Relaxed structures: Si3N4

One point defect at a time was put into Si3N4: N vacancy (site 2 of 4); Si vacancy (site 2 of 2); Si interstitial. The perfect cell has 28 atoms. Its lattice was held, and the atoms relaxed.

A neutral N vacancy (site 2 of 4) in Si3N4 (P31c), 28-atom cell, spin-polarized, relaxed in PBE (VASP):
{"group": "P3", "cell": {"a": 7.809, "c": 5.66}, "sites": [["N", "1a", 0, 0, 0.8607], ["N", "1b", "1/3", "2/3", 0.5122], ["N", "1c", "2/3", "1/3", 0.3619], ["N", "3d", 0.0192, 0.3576, 0.2655], ["N", "3d", 0.0241, 0.3523, 0.7659], ["N", "3d", 0.2873, 0.2723, 0.5299], ["N", "3d", 0.3827, 0.3186, 0.0293], ["Si", "3d", 0.0887, 0.5092, 0.0114], ["Si", "3d", 0.1687, 0.4117, 0.5114], ["Si", "3d", 0.2515, 0.151, 0.8043], ["Si", "3d", 0.4163, 0.2331, 0.3029]]}

A neutral Si interstitial in Si3N4 (P31c), 28-atom cell, relaxed in PBE (VASP):
29
Lattice="0 0 5.66 7.8092 0 0 3.9046 6.763 0" pbc="T T T"
N 7.725 4.523 0.764
Si 9.14 3.427 1.093
Si 6.11 3.79 1.119
Si 8.05 6.263 1.137
N 2.489 0.015 1.319
N 6.648 2.136 1.262
N 10.338 4.663 1.297
N 8.99 2.587 2.616
N 5.511 4.43 2.602
N 8.902 6.547 2.604
Si 7.498 1.65 2.709
Si 10.386 5.638 2.739
Si 5.548 6.158 2.711
N 3.931 6.727 2.715
N 3.95 2.288 3.644
Si 4.201 0.61 3.925
Si 2.371 2.922 3.899
N 6.477 1.892 4.058
Si 5.451 3.371 4.053
N 2.723 4.619 4.11
N 6.433 6.685 4.163
Si 7.526 4.521 4.427
N 1.659 2.326 5.425
N 4.945 0.288 5.49
Si 1.644 0.567 5.57
Si 6.501 1.062 5.562
N 4.865 3.97 5.617
Si 3.526 5.017 5.591
N 3.927 6.711 5.585
